Relaxed structures: InGaTe2

The amount of Tl in InGaTe2 was varied, by putting it in place of one In atom (site 1 of 4) in cells of 48 and 16 atoms. In each cell the atoms and the lattice relaxed.

Tl substituting for In (site 1 of 4) in InGaTe2 (P3m1), 8.33% Tl, relaxed in HSE06+D3 (VASP):
{"group": "P31m", "cell": {"a": 7.256, "c": 35.353}, "sites": [["Ga", "1a", 0, 0, 0.1677], ["Ga", "1a", 0, 0, 0.5853], ["Ga", "2b", "1/3", "2/3", 0.1621], ["Ga", "2b", "1/3", "2/3", 0.5853], ["Ga", "3c", 0, 0.3333, 0.4142], ["Ga", "3c", 0, 0.3333, 0.9141], ["In", "1a", 0, 0, 0.6593], ["In", "2b", "1/3", "2/3", 0.0879], ["In", "2b", "1/3", "2/3", 0.6593], ["In", "3c", 0, 0.3334, 0.8401], ["In", "3c", 0, 0.3334, 0.3401], ["Te", "1a", 0, 0, 0.2996], ["Te", "1a", 0, 0, 0.4484], ["Te", "1a", 0, 0, 0.7996], ["Te", "1a", 0, 0, 0.9483], ["Te", "2b", "1/3", "2/3", 0.2996], ["Te", "2b", "1/3", "2/3", 0.4484], ["Te", "2b", "1/3", "2/3", 0.7996], ["Te", "2b", "1/3", "2/3", 0.9483], ["Te", "3c", 0, 0.3314, 0.0486], ["Te", "3c", 0, 0.3333, 0.5509], ["Te", "3c", 0, 0.3334, 0.6997], ["Te", "3c", 0, 0.3382, 0.1981], ["Tl", "1a", 0, 0, 0.0935]]}

Tl substituting for In (site 1 of 4) in InGaTe2 (P3m1), 8.33% Tl, relaxed in rev-vdW-DF2 (VASP):
{"group": "P31m", "cell": {"a": 7.307, "c": 34.763}, "sites": [["Ga", "1a", 0, 0, 0.1699], ["Ga", "1a", 0, 0, 0.5839], ["Ga", "2b", "1/3", "2/3", 0.1631], ["Ga", "2b", "1/3", "2/3", 0.5839], ["Ga", "3c", 0, 0.3332, 0.4152], ["Ga", "3c", 0, 0.3334, 0.915], ["In", "1a", 0, 0, 0.6596], ["In", "2b", "1/3", "2/3", 0.0872], ["In", "2b", "1/3", "2/3", 0.6596], ["In", "3c", 0, 0.3332, 0.3394], ["In", "3c", 0, 0.3335, 0.8393], ["Te", "1a", 0, 0, 0.2971], ["Te", "1a", 0, 0, 0.4509], ["Te", "1a", 0, 0, 0.7971], ["Te", "1a", 0, 0, 0.9506], ["Te", "2b", "1/3", "2/3", 0.2972], ["Te", "2b", "1/3", "2/3", 0.4508], ["Te", "2b", "1/3", "2/3", 0.797], ["Te", "2b", "1/3", "2/3", 0.9507], ["Te", "3c", 0, 0.3314, 0.0463], ["Te", "3c", 0, 0.3333, 0.7018], ["Te", "3c", 0, 0.3333, 0.5482], ["Te", "3c", 0, 0.3396, 0.2009], ["Tl", "1a", 0, 0, 0.0937]]}

Tl substituting for In (site 1 of 4) in InGaTe2 (P3m1), 8.33% Tl, relaxed in r2SCAN+D3(BJ) (VASP):
{"group": "P31m", "cell": {"a": 7.25, "c": 35.009}, "sites": [["Ga", "1a", 0, 0, 0.1685], ["Ga", "1a", 0, 0, 0.5845], ["Ga", "2b", "1/3", "2/3", 0.1626], ["Ga", "2b", "1/3", "2/3", 0.5845], ["Ga", "3c", 0, 0.3332, 0.4145], ["Ga", "3c", 0, 0.3334, 0.9144], ["In", "1a", 0, 0, 0.659], ["In", "2b", "1/3", "2/3", 0.088], ["In", "2b", "1/3", "2/3", 0.659], ["In", "3c", 0, 0.3332, 0.3401], ["In", "3c", 0, 0.3334, 0.84], ["Te", "1a", 0, 0, 0.2987], ["Te", "1a", 0, 0, 0.4493], ["Te", "1a", 0, 0, 0.7987], ["Te", "1a", 0, 0, 0.9491], ["Te", "2b", "1/3", "2/3", 0.2988], ["Te", "2b", "1/3", "2/3", 0.4492], ["Te", "2b", "1/3", "2/3", 0.7987], ["Te", "2b", "1/3", "2/3", 0.9492], ["Te", "3c", 0, 0.3317, 0.0479], ["Te", "3c", 0, 0.3333, 0.7002], ["Te", "3c", 0, 0.3333, 0.5497], ["Te", "3c", 0, 0.3384, 0.1992], ["Tl", "1a", 0, 0, 0.0939]]}

Tl substituting for In (site 1 of 4) in InGaTe2 (P3m1), 25% Tl, relaxed in HSE06+D3 (VASP) (doubtful: two programs disagree under rev-vdW-DF2):
16
Lattice="4.2001 0 0 -2.1001 3.6374 0 0 0 35.4028" pbc="T T T"
Te 2.1 1.212 1.686
Tl 0 2.425 3.19
Ga 0 2.425 5.814
Te 2.1 1.212 7.015
Te 0 2.425 10.617
In 2.1 1.212 12.043
Ga 2.1 1.212 14.663
Te 0 2.425 15.869
Te 2.1 1.212 19.514
Ga 0 2.425 20.724
In 0 2.425 23.344
Te 2.1 1.212 24.765
Te 0 2.425 28.314
In 2.1 1.212 29.74
Ga 2.1 1.212 32.36
Te 0 2.425 33.565

Tl substituting for In (site 1 of 4) in InGaTe2 (P3m1), 25% Tl, relaxed in rev-vdW-DF2 (VASP) (doubtful: two programs disagree under rev-vdW-DF2):
16
Lattice="4.2284 0 0 -2.1142 3.6619 0 0 0 34.622" pbc="T T T"
Te 2.114 1.221 1.525
Tl 0 2.441 3.088
Ga 0 2.441 5.746
Te 2.114 1.221 6.975
Te 0 2.441 10.281
In 2.114 1.221 11.745
Ga 2.114 1.221 14.381
Te 0 2.441 15.616
Te 2.114 1.221 18.978
Ga 0 2.441 20.216
In 0 2.441 22.85
Te 2.114 1.221 24.309
Te 0 2.441 27.592
In 2.114 1.221 29.056
Ga 2.114 1.221 31.691
Te 0 2.441 32.925

Tl substituting for In (site 1 of 4) in InGaTe2 (P3m1), 25% Tl, relaxed in r2SCAN+D3(BJ) (VASP) (doubtful: two programs disagree under rev-vdW-DF2):
16
Lattice="4.1912 0 0 -2.0956 3.6297 0 0 0 35.0124" pbc="T T T"
Te 2.096 1.21 1.617
Tl 0 2.42 3.153
Ga 0 2.42 5.767
Te 2.096 1.21 6.975
Te 0 2.42 10.461
In 2.096 1.21 11.906
Ga 2.096 1.21 14.513
Te 0 2.42 15.727
Te 2.096 1.21 19.264
Ga 0 2.42 20.482
In 0 2.42 23.089
Te 2.096 1.21 24.528
Te 0 2.42 27.965
In 2.096 1.21 29.409
Ga 2.096 1.21 32.015
Te 0 2.42 33.227
